Computed properties of YSiGeTaO8 (I-4m2)

This crystal was modelled from YSi2TaO8 (I-4m2; itself made from HfSiO4 by substitution) by replacing 50% of the Si by Ge in an ordered pattern.

Method
The geometry is from PBE (VASP, 520 eV cutoff) under symmetry constraints. Single-point runs followed with the hybrid HSE06@PBE (GPAW). Values from the machine-learned potential MACE-MPA-0 follow a separate relaxation.

Computing times, on virtual CPUs of a shared server
Method | k-points | One run
PBE (VASP) | 6×6×6 | not given
MS2 (VASP) | 6×6×6 | not given
HSE06@PBE (GPAW) | 3×3×3 | 2.5 min on 4 CPUs
MACE-MPA-0 | n/a | under 1 s on 1 CPU
One run is the wall time to compute the 12-atom cell from scratch, at fixed geometry with those k-points, plus any analysis of its bands, orbitals and charges, which differs between methods.

Structure
The crystal is tetragonal (I-4m2). Its primitive cell in extended XYZ format, in Å:
12
Lattice="3.3941 3.3941 3.0652 -3.3941 -3.3941 3.0652 3.3941 -3.3941 -3.0652" pbc="T T T"
O 0 -1.299 2.031
O 4.59 0 0.245
O 2.198 0 0.245
O 3.394 -2.096 -1.034
O 2.096 -3.394 1.034
O 3.394 1.196 2.82
O 3.394 -1.196 2.82
O 1.299 0 4.099
Ge 3.394 0 1.533
Si 0 0 3.065
Y 0 0 0
Ta 0 -3.394 1.533

Stability
At 0 K, MACE-MPA-0 finds no imaginary vibration at the zone centre. Its PBE energy of mixing from YSi2TaO8 and YGe2TaO8 in the I-4m2 structure is +11 meV/atom.

Properties
Property | PBE | HSE06@PBE | MACE-MPA-0
Band gap (eV) | 3.36 | 5.35 | n/a
Formation energy (eV/atom) | −2.656 | n/a | −2.807
Volume per atom (Å³) | 11.77 | n/a | 11.91
Bulk modulus (GPa) | n/a | n/a | 179

In PBE the gap is indirect; the valence edge is mainly O p; the conduction edge is mainly Ta d.